RuFePdGe (F-43m)

The starting structure is that of Co2FeSi (Fm-3m), with Co replaced by equal parts of Ru and Pd and Si replaced by Ge in one ordered arrangement.

PBEsol: plane-wave DFT (VASP), gave the structure
SevenNet-0: machine-learned potential, relaxed for itself
LAK: meta-GGA DFT (VASP), at the PBEsol geometry

Computing times, on virtual CPUs of a shared server
Method | k-points | One run
PBEsol (VASP) | 12×12×12 | 5.1 min on 1 CPU
LAK (VASP) | 12×12×12 | 40 min on 2 CPUs
SevenNet-0 | n/a | under 1 s on 1 CPU
One run is the wall time to compute the 4-atom cell from scratch, at fixed geometry with those k-points, plus any analysis of its bands, orbitals and charges, which differs between methods.

A machine-learned potential finds that this structure, once disturbed, distorts and gains at least 19 meV per atom. The density of states is a broadened average over interpolated bands, and can be 20% or more from the value at the Fermi level itself. The Fermi velocity is from interpolated bands, which at times puts it 10 to 20% too low. Bulk RuFePdGe was computed with parallel spins. At its relaxed geometry under PBEsol, one antiparallel start ends within 15 meV per magnetic atom, so the true order is left open.

Formation energy (eV/atom): PBEsol gives −0.099, SevenNet-0 gives −0.196
Spin moment per atom (μB): PBEsol gives 0.86, LAK gives 1.17
Volume per atom (Å³): PBEsol gives 13.43, SevenNet-0 gives 14.09
Density of states at E_F (states/eV per atom): PBEsol gives 1.13, LAK gives 0.81
Mean Fermi velocity (10⁵ m/s): PBEsol gives 2.0, LAK gives 3.3

It has no band gap in PBEsol, and the states at the Fermi level are mainly Fe d, Ru d and Pd d.

At 0 K, SevenNet-0 finds it unstable against strain.

The crystal is cubic (F-43m). Its primitive cell in POSCAR format:
RuFePdGe
1.0
0 2.9945 2.9945
2.9945 0 2.9945
2.9945 2.9945 0
Fe Ge Ru Pd
1 1 1 1
Direct
0 0 0
0.5 0.5 0.5
0.25 0.25 0.25
0.75 0.75 0.75